Orthorhombic Ba4ZnO from first principles

The starting structure is a calculated one from the Alexandria database (agm005887252).

Method
The geometry is from r2SCAN (VASP, 520 eV cutoff) under symmetry constraints. Values from PBEsol (VASP) follow a separate relaxation.

Computing times, on virtual CPUs of a shared Intel Xeon server
Method | k-points | One run
r2SCAN (VASP) | 5×5×3 | 4.5 min on 12 CPUs
PBEsol (VASP) | 5×5×3 | 4.3 min on 4 CPUs
MS-PBEl (VASP) | 5×5×3 | 7.9 min on 8 CPUs
One run is the wall time to compute the 12-atom cell from scratch, at fixed geometry with those k-points, plus any analysis of its bands, orbitals and charges, which differs between methods.

The density of states is a broadened average over interpolated bands, and can be 20% or more from the value at the Fermi level itself.

Structure
Orthorhombic, Cmcm (No. 63), with a = 10.489 Å, b = 9.412 Å, c = 10.884 Å
O 4c (0, 0.359, 1/4)
Zn 4c (0, 0.120, 3/4)
Ba 8f (0, 0.217, 0.0535), 8g (0.3097, 0.019, 1/4)

Properties
Method | Formation energy (eV/atom) | Volume per atom (Å³) | Density of states within 0.4 eV of E_F (states/eV per atom)
r2SCAN | −0.965 | 44.77 | 0.91
PBEsol | −0.890 | 41.64 | 0.95

It has no band gap in r2SCAN, and the states at the Fermi level are mainly Ba d and Zn p. The machine-learned potential SevenNet-0 has no result, as it relaxes the parent to another structure.